Trigonal MgW2O6 from first principles

This crystal was modelled from CaW2O6 (P-31m) by replacing Ca by Mg.

Method
Structure relaxed by r2SCAN in the program VASP. Relaxed separately: PBEsol (VASP) and the machine-learned potential PET-OMAD-S.

Computing times, on virtual CPUs of a shared Intel Xeon server
Method | k-points | One run
r2SCAN (VASP) | 8×8×7 | 4.2 min on 1 CPU
PBEsol (VASP) | 8×8×7 | 84 s on 1 CPU
HSE06 (VASP) | 5×5×4 | 23 min on 16 CPUs
PET-OMAD-S | n/a | under 1 s on 1 CPU
One run is the wall time to compute the 9-atom cell from scratch, at fixed geometry with those k-points, plus any analysis of its bands, orbitals and charges, which differs between methods.

A machine-learned potential finds that this structure, once disturbed, distorts and gains at least 11 meV per atom. Optical values are for the mean permittivity over polarisations, from direct transitions, broadened by 0.1 eV or more, and lack excitons, local fields and phonons. They have a k-mesh of their own (12×12×10), which can leave them a few per cent off. Free electrons have Gaussian fillings of 0.2 eV here, and an assumed damping of 0.1 eV. In tests on transparent crystals, the index at 589 nm was typically 11% too high in PBEsol and 6% too high in r2SCAN. In tests on known metals, the reflectance of orange or red light was typically 5 points off, but up to 30 in coloured ones such as copper and gold. In tests on known crystals, the index and extinction at 193 nm were typically 0.1 off, and at times 0.6. The density of states is a broadened average over interpolated bands, and can be 20% or more from the value at the Fermi level itself.

Structure
The crystal is trigonal (P-31m). Its primitive cell in extended XYZ format, in Å:
9
Lattice="4.9842 0 0 -2.4921 4.3164 0 0 0 4.6637" pbc="T T T"
O 1.693 0 1.229
O 3.291 0 3.435
O -0.847 1.467 1.229
O -1.645 2.85 3.435
O 1.645 2.85 1.229
O 0.847 1.467 3.435
Mg 0 0 0
W 0 2.878 2.332
W 2.492 1.439 2.332

Properties
Property | r2SCAN | PBEsol | PET-OMAD-S
Formation energy (eV/atom) | −2.281 | −2.188 | n/a
Volume per atom (Å³) | 11.15 | 11.12 | 11.17
Reflectance at 589 nm (%) | 8.9 | 12.1 | n/a
Refractive index at 589 nm | 1.62 | 1.93 | n/a
Extinction coefficient at 193 nm | 0.61 | 0.52 | n/a
Density of states at E_F (states/eV per atom) | 0.71 | 0.69 | n/a
Highest phonon at Γ (cm⁻¹) | n/a | 724 | 683

It has no band gap in r2SCAN, and the states at the Fermi level are mainly W d and O p.

Stability
At 0 K, PBEsol finds it unstable, with imaginary vibration at the zone centre (down to 342i cm⁻¹).